SrCuMnGe2 (F222)

This crystal was modelled from SrCuMnGe2 (I-4m2) by rearranging the Mn and Cu atoms into a pattern of space group F222.

PBEsol: plane-wave DFT, gave the structure
HSE06: hybrid DFT, at the PBEsol geometry
PET-OMat-S: machine-learned potential, relaxed for itself

Computing times, on virtual CPUs of a shared AMD EPYC server
Method | k-points | One run
PBEsol | 6×6×6 | 2.9 min on 2 CPUs
r2SCAN | 6×6×6 | 2.9 min on 2 CPUs
HSE06 | 6×6×6 | 4.2 min on 16 CPUs
HSEsol | 6×6×6 | 2.9 min on 16 CPUs
PET-OMat-S | n/a | under 1 s on 1 CPU
PBEsol+DMFT (w2dynamics) | 6×6×6 | not given
One run is the wall time to compute the 15-atom cell from scratch, at fixed geometry with those k-points, plus any analysis of its bands, orbitals and charges, which differs between methods. DMFT's k-points and times are for primitive cells, which can have fewer atoms, and one run covers its bands and all the iterations of its loop.

The formation energy's elemental references include antiferromagnetic fcc Mn. HSE06 tends to make a metal's bands too wide and its moments too large, so a GGA is often nearer to measurement. Bulk SrCuMnGe2 (F222 order) was computed with parallel spins. At its relaxed geometry under PBEsol, the lower of two antiparallel starts ends about 55 meV per magnetic atom lower, so the moment, gap and stability given are not the ground state's.

The crystal is orthorhombic (F222). Its primitive cell in extended XYZ format, in Å:
15
Lattice="0 0 5.9012 5.2413 0 2.9506 0 8.9004 -2.9506" pbc="T T T"
Mn 2.621 7.403 1.475
Mn 2.621 4.464 4.426
Mn 2.621 1.483 4.426
Cu 2.621 1.483 1.475
Cu 2.621 7.377 4.426
Cu 2.621 4.491 1.475
Ge 3.857 0 5.864
Ge 3.906 5.934 5.901
Ge 3.857 2.967 2.988
Ge 1.335 5.934 2.951
Ge 1.384 2.967 -0.037
Ge 1.384 0 2.988
Sr 0 0.011 0
Sr 0 5.934 0
Sr 0 2.955 2.951

Method | Formation energy (eV/atom) | Spin moment per atom (μB) | Volume per atom (Å³) | Bulk modulus (GPa)
PBEsol | −0.322 | 0.53 | 18.35 | n/a
HSE06 | n/a | 0.80 | n/a | n/a
PET-OMat-S | −0.326 | n/a | 19.48 | 59

It has no band gap in PBEsol. It has none in HSE06 or HSEsol either. Dynamical mean-field theory (PBEsol+DMFT in w2dynamics; U = 6 eV and J = 0.76 eV on Mn d) describes the paramagnet at 600 K. Such results depend on U and J. The paramagnet is a bad metal, in which d electrons of Mn scatter too strongly to form quasiparticles, so it has no mass enhancement. It has unscreened d moments of up to 2.9 μB.

At 0 K, PET-OMat-S finds no imaginary vibration in a supercell of 60 atoms. In PBEsol another ordering, of space group F222, lies 11 meV/atom lower.